Relaxed structures: HfZrSn2S8

In HfZrSn2S8, a fraction x of the Sn atoms was replaced by Ti. Every composition used one cell of 12 atoms with 2 of these sites, and the atoms and the lattice relaxed.

HfZrSn2S8 (P2/m), relaxed in r2SCAN+D3(BJ) (VASP):
{"group": "P2/m", "cell": {"a": 6.386, "b": 3.641, "c": 11.813, "beta": 91.39}, "sites": [["Hf", "1c", 0, 0, 0.5], ["S", "2m", 0.3301, 0, 0.3779], ["S", "2m", 0.3339, 0, 0.8767], ["S", "2n", 0.1644, 0.5, 0.6225], ["S", "2n", 0.1668, 0.5, 0.1242], ["Sn", "1e", 0.5, 0.5, 0], ["Sn", "1h", 0.5, 0.5, 0.5], ["Zr", "1a", 0, 0, 0]]}

HfZrSn2S8 (P2/m), relaxed in rev-vdW-DF2 (VASP):
{"group": "P2/m", "cell": {"a": 6.418, "b": 3.65, "c": 11.666, "beta": 91.79}, "sites": [["Hf", "1c", 0, 0, 0.5], ["S", "2m", 0.3267, 0, 0.3746], ["S", "2m", 0.3301, 0, 0.8736], ["S", "2n", 0.1632, 0.5, 0.6257], ["S", "2n", 0.165, 0.5, 0.1272], ["Sn", "1e", 0.5, 0.5, 0], ["Sn", "1h", 0.5, 0.5, 0.5], ["Zr", "1a", 0, 0, 0]]}

HfZrSn2S8 (P2/m), relaxed in BEEF-vdW (VASP):
{"group": "P2/m", "cell": {"a": 6.478, "b": 3.683, "c": 12.68, "beta": 91.32}, "sites": [["Hf", "1c", 0, 0, 0.5], ["S", "2m", 0.3291, 0, 0.385], ["S", "2m", 0.3326, 0, 0.8841], ["S", "2n", 0.1624, 0.5, 0.6147], ["S", "2n", 0.164, 0.5, 0.116], ["Sn", "1e", 0.5, 0.5, 0], ["Sn", "1h", 0.5, 0.5, 0.5], ["Zr", "1a", 0, 0, 0]]}

HfZrSn2S8 (P2/m), relaxed in r2SCAN+rVV10 (VASP):
{"group": "P2/m", "cell": {"a": 6.39, "b": 3.643, "c": 11.834, "beta": 91.36}, "sites": [["Hf", "1c", 0, 0, 0.5], ["S", "2m", 0.3302, 0, 0.3779], ["S", "2m", 0.334, 0, 0.8767], ["S", "2n", 0.1646, 0.5, 0.6224], ["S", "2n", 0.1669, 0.5, 0.1242], ["Sn", "1e", 0.5, 0.5, 0], ["Sn", "1h", 0.5, 0.5, 0.5], ["Zr", "1a", 0, 0, 0]]}

HfZrTiSnS8 (P2/m), relaxed in r2SCAN+D3(BJ) (VASP):
{"group": "P2/m", "cell": {"a": 6.246, "b": 3.591, "c": 11.677, "beta": 90.58}, "sites": [["Hf", "1c", 0, 0, 0.5], ["S", "2m", 0.3336, 0, 0.3741], ["S", "2m", 0.3435, 0, 0.8822], ["S", "2n", 0.1613, 0.5, 0.6263], ["S", "2n", 0.1824, 0.5, 0.1217], ["Sn", "1h", 0.5, 0.5, 0.5], ["Ti", "1e", 0.5, 0.5, 0], ["Zr", "1a", 0, 0, 0]]}

HfZrTiSnS8 (P2/m), relaxed in rev-vdW-DF2 (VASP):
{"group": "P2/m", "cell": {"a": 6.248, "b": 3.59, "c": 11.581, "beta": 90.75}, "sites": [["Hf", "1c", 0, 0, 0.5], ["S", "2m", 0.3313, 0, 0.3707], ["S", "2m", 0.3427, 0, 0.8803], ["S", "2n", 0.1594, 0.5, 0.6295], ["S", "2n", 0.1831, 0.5, 0.1239], ["Sn", "1h", 0.5, 0.5, 0.5], ["Ti", "1e", 0.5, 0.5, 0], ["Zr", "1a", 0, 0, 0]]}

HfZrTiSnS8 (P2/m), relaxed in BEEF-vdW (VASP):
{"group": "P2/m", "cell": {"a": 6.312, "b": 3.627, "c": 12.573, "beta": 90.56}, "sites": [["Hf", "1c", 0, 0, 0.5], ["S", "2m", 0.3325, 0, 0.3816], ["S", "2m", 0.3432, 0, 0.8902], ["S", "2n", 0.1595, 0.5, 0.6182], ["S", "2n", 0.1819, 0.5, 0.1132], ["Sn", "1h", 0.5, 0.5, 0.5], ["Ti", "1e", 0.5, 0.5, 0], ["Zr", "1a", 0, 0, 0]]}

HfZrTi2S8 (P2/m), relaxed in r2SCAN+D3(BJ) (VASP):
{"group": "P2/m", "cell": {"a": 6.115, "b": 3.531, "c": 11.521, "beta": 90.08}, "sites": [["Hf", "1c", 0, 0, 0.5], ["S", "2m", 0.3435, 0, 0.621], ["S", "2m", 0.3466, 0, 0.1219], ["S", "2n", 0.1763, 0.5, 0.3757], ["S", "2n", 0.1799, 0.5, 0.8741], ["Ti", "1e", 0.5, 0.5, 0], ["Ti", "1h", 0.5, 0.5, 0.5], ["Zr", "1a", 0, 0, 0]]}

HfZrTi2S8 (P2/m), relaxed in rev-vdW-DF2 (VASP):
{"group": "P2/m", "cell": {"a": 6.094, "b": 3.519, "c": 11.45, "beta": 90.09}, "sites": [["Hf", "1c", 0, 0, 0.5], ["S", "2m", 0.3441, 0, 0.6234], ["S", "2m", 0.3467, 0, 0.1241], ["S", "2n", 0.1768, 0.5, 0.3731], ["S", "2n", 0.1799, 0.5, 0.8717], ["Ti", "1e", 0.5, 0.5, 0], ["Ti", "1h", 0.5, 0.5, 0.5], ["Zr", "1a", 0, 0, 0]]}

HfZrTi2S8 (P2/m), relaxed in BEEF-vdW (VASP):
{"group": "P2/m", "cell": {"a": 6.164, "b": 3.561, "c": 12.429, "beta": 90.08}, "sites": [["Hf", "1c", 0, 0, 0.5], ["S", "2m", 0.3436, 0, 0.6129], ["S", "2m", 0.3462, 0, 0.1136], ["S", "2n", 0.1763, 0.5, 0.3839], ["S", "2n", 0.1794, 0.5, 0.8828], ["Ti", "1e", 0.5, 0.5, 0], ["Ti", "1h", 0.5, 0.5, 0.5], ["Zr", "1a", 0, 0, 0]]}
